Relaxed structures: Li3Ag5

The amount of Zn in Li3Ag5 was varied, by putting it in place of one Ag atom (site 4 of 5) in cells of 32 and 8 atoms. In each cell the atoms and the lattice relaxed.

Zn substituting for Ag (site 4 of 5) in Li3Ag5 (P3m1), 5% Zn, relaxed in PBE (VASP):
{"group": "P3m1", "cell": {"a": 5.866, "c": 18.582}, "sites": [["Ag", "1a", 0, 0, 0.3084], ["Ag", "1c", "2/3", "1/3", 0.1789], ["Ag", "1c", "2/3", "1/3", 0.4367], ["Ag", "1c", "2/3", "1/3", 0.9408], ["Ag", "3d", 0.0005, 0.5002, 0.3084], ["Ag", "3d", 0.1662, 0.3324, 0.4378], ["Ag", "3d", 0.1666, 0.3332, 0.1785], ["Ag", "3d", 0.1668, 0.3335, 0.9411], ["Ag", "3d", 0.5003, 0.0006, 0.5679], ["Li", "1a", 0, 0, 0.0605], ["Li", "1a", 0, 0, 0.823], ["Li", "1c", "2/3", "1/3", 0.6868], ["Li", "3d", 0.0005, 0.5002, 0.8232], ["Li", "3d", 0.1658, 0.3315, 0.684], ["Li", "3d", 0.5001, 0.0002, 0.0606], ["Zn", "1a", 0, 0, 0.5606]]}

Zn substituting for Ag (site 4 of 5) in Li3Ag5 (P3m1), 20% Zn, relaxed in PBE (VASP):
8
Lattice="2.9239 0 0 -1.462 2.5322 0 0 0 18.4952" pbc="T T T"
Li 0 1.688 1.124
Ag 1.462 0.844 3.331
Ag 0 1.688 5.76
Ag 1.462 0.844 8.17
Zn 0 1.688 10.428
Li 1.462 0.844 12.619
Li 0 1.688 15.166
Ag 1.462 0.844 17.384
